Ge13Si (R3)

The starting structure is that of Ge (Fd-3m), with 1/14 of the Ge replaced by Si in one ordered arrangement.

We optimised the atoms and lattice with plane-wave r2SCAN in our DFT code, keeping the symmetry. For comparison we relaxed it with PBEsol (our DFT code) and the machine-learned potential PET-OMAD-S.

Computing times, on virtual CPUs of a shared AMD EPYC server
Method | k-points | One run
r2SCAN (our DFT code) | 4×4×4 | 87 s on 1 CPU
r2SCAN (VASP) | 4×4×4 | not given
PBEsol (our DFT code) | 4×4×4 | 52 s on 1 CPU
rSCAN (GPAW) | 4×4×4 | not given
HSE06 (our DFT code) | 2×2×2 | 66 s on 1 CPU
PET-OMAD-S | n/a | under 1 s on 1 CPU
One run is the wall time to compute the 14-atom cell from scratch, at fixed geometry with those k-points, plus any analysis of its bands, orbitals and charges, which differs between methods. Semilocal runs correct the energies, forces and stresses of HSE06 (our DFT code) for a coarse k-mesh, and a single run's time leaves them out.

The hardness isn't simulated, but is estimated as 0.151 times the shear modulus, by Teter's empirical rule. In tests on known covalent crystals, that was typically within 20% of the measured hardness, and at times 50% off. It leaves out the hardening of real samples by alloying, dopants and other defects.

The crystal is trigonal (R3). Its primitive cell in extended XYZ format, in Å:
14
Lattice="5.2899 3.0541 3.2642 -5.2899 3.0541 3.2642 0 -6.1082 3.2642" pbc="T T T"
Si 0 0 9.792
Ge 0 0 7.384
Ge 1.515 -1.742 6.539
Ge 1.513 -1.74 4.085
Ge -2.267 -0.441 6.539
Ge -2.264 -0.44 4.085
Ge -0.752 -2.183 3.254
Ge 4.542 0.908 4.061
Ge 0.751 2.184 6.539
Ge 0.751 2.181 4.085
Ge 2.267 0.441 3.254
Ge -3.057 3.479 4.061
Ge -1.515 1.743 3.254
Ge -1.484 -4.387 4.061

Si has 4 Ge at 2.41 Å.

At 0 K, PBEsol finds no imaginary vibration at the zone centre.

Method | Formation energy (eV/atom) | Bulk modulus (GPa) | Vickers hardness estimate (GPa) | Shear modulus (GPa)
r2SCAN | 0.003 | n/a | n/a | n/a
PBEsol | 0.003 | 70 | 7.6 | 51
PET-OMAD-S | 0.003 | 66 | 6.1 | 41